Relaxed structures: Hf3Nb5N8

In Hf3Nb5N8, a fraction x of the N atoms was replaced by C. Every composition used one cell of 16 atoms with 8 of these sites, and the atoms and the lattice relaxed.

Hf3Nb5N8 (Amm2), unstable to distortion according to a learned potential, relaxed in r2SCAN (VASP):
{"group": "Amm2", "cell": {"a": 4.435, "b": 6.333, "c": 12.638}, "sites": [["Hf", "2b", 0.5, 0, 0.7463], ["Hf", "4d", 0, 0.2452, 0.378], ["N", "2a", 0, 0, 0.2574], ["N", "2a", 0, 0, 0.5042], ["N", "2a", 0, 0, 0.7489], ["N", "2a", 0, 0, 0.9914], ["N", "4e", 0.5, 0.2351, 0.8736], ["N", "4e", 0.5, 0.2379, 0.6241], ["Nb", "2b", 0.5, 0, 0.0145], ["Nb", "2b", 0.5, 0, 0.2496], ["Nb", "2b", 0.5, 0, 0.4876], ["Nb", "4d", 0, 0.2212, 0.1244]]}

Hf3Nb5N8 (Amm2), unstable to distortion according to a learned potential, relaxed in PBE (VASP):
{"group": "Amm2", "cell": {"a": 4.455, "b": 6.339, "c": 12.665}, "sites": [["Hf", "2b", 0.5, 0, 0.7462], ["Hf", "4d", 0, 0.2453, 0.3778], ["N", "2a", 0, 0, 0.256], ["N", "2a", 0, 0, 0.5051], ["N", "2a", 0, 0, 0.748], ["N", "2a", 0, 0, 0.9927], ["N", "4e", 0.5, 0.2371, 0.8738], ["N", "4e", 0.5, 0.2405, 0.6242], ["Nb", "2b", 0.5, 0, 0.013], ["Nb", "2b", 0.5, 0, 0.2497], ["Nb", "2b", 0.5, 0, 0.4895], ["Nb", "4d", 0, 0.2239, 0.1241]]}

Hf3Nb5C2N6 (Amm2), relaxed in PBE (VASP):
{"group": "Amm2", "cell": {"a": 4.441, "b": 6.41, "c": 12.717}, "sites": [["C", "2a", 0, 0, 0.2523], ["C", "2a", 0, 0, 0.998], ["Hf", "2b", 0.5, 0, 0.7484], ["Hf", "4d", 0, 0.2468, 0.3774], ["N", "2a", 0, 0, 0.5027], ["N", "2a", 0, 0, 0.7489], ["N", "4e", 0.5, 0.2396, 0.8735], ["N", "4e", 0.5, 0.2411, 0.6241], ["Nb", "2b", 0.5, 0, 0.0111], ["Nb", "2b", 0.5, 0, 0.2502], ["Nb", "2b", 0.5, 0, 0.4882], ["Nb", "4d", 0, 0.2305, 0.1252]]}

Hf3Nb5C5N3 (Amm2), relaxed in PBE (VASP):
{"group": "Amm2", "cell": {"a": 4.505, "b": 6.388, "c": 12.777}, "sites": [["C", "2a", 0, 0, 0.2511], ["C", "4e", 0.5, 0.2488, 0.3768], ["C", "4e", 0.5, 0.2492, 0.1242], ["Hf", "2b", 0.5, 0, 0.7483], ["Hf", "4d", 0, 0.2473, 0.3748], ["N", "2a", 0, 0, 0.4997], ["N", "2a", 0, 0, 0.7493], ["N", "2a", 0, 0, 0.9973], ["Nb", "2b", 0.5, 0, 0.0024], ["Nb", "2b", 0.5, 0, 0.2487], ["Nb", "2b", 0.5, 0, 0.5009], ["Nb", "4d", 0, 0.2338, 0.1253]]}

Hf3Nb5C7N (Amm2), relaxed in PBE (VASP):
{"group": "Amm2", "cell": {"a": 4.525, "b": 6.409, "c": 12.833}, "sites": [["C", "2a", 0, 0, 0.0019], ["C", "2a", 0, 0, 0.2476], ["C", "2a", 0, 0, 0.5008], ["C", "4e", 0.5, 0.2478, 0.3746], ["C", "4e", 0.5, 0.2483, 0.1251], ["Hf", "2b", 0.5, 0, 0.7494], ["Hf", "4d", 0, 0.2486, 0.3768], ["N", "2a", 0, 0, 0.751], ["Nb", "2b", 0.5, 0, 0.0017], ["Nb", "2b", 0.5, 0, 0.2477], ["Nb", "2b", 0.5, 0, 0.5034], ["Nb", "4d", 0, 0.2446, 0.1216]]}

Hf3Nb5C8 (Amm2), relaxed in PBE (VASP):
{"group": "Amm2", "cell": {"a": 4.537, "b": 6.42, "c": 12.853}, "sites": [["C", "2a", 0, 0, 0.002], ["C", "2a", 0, 0, 0.248], ["C", "2a", 0, 0, 0.5014], ["C", "2a", 0, 0, 0.748], ["C", "4e", 0.5, 0.2463, 0.3759], ["C", "4e", 0.5, 0.2472, 0.1243], ["Hf", "2b", 0.5, 0, 0.7488], ["Hf", "4d", 0, 0.2494, 0.3755], ["Nb", "2b", 0.5, 0, 0.0016], ["Nb", "2b", 0.5, 0, 0.2483], ["Nb", "2b", 0.5, 0, 0.5021], ["Nb", "4d", 0, 0.2484, 0.1241]]}
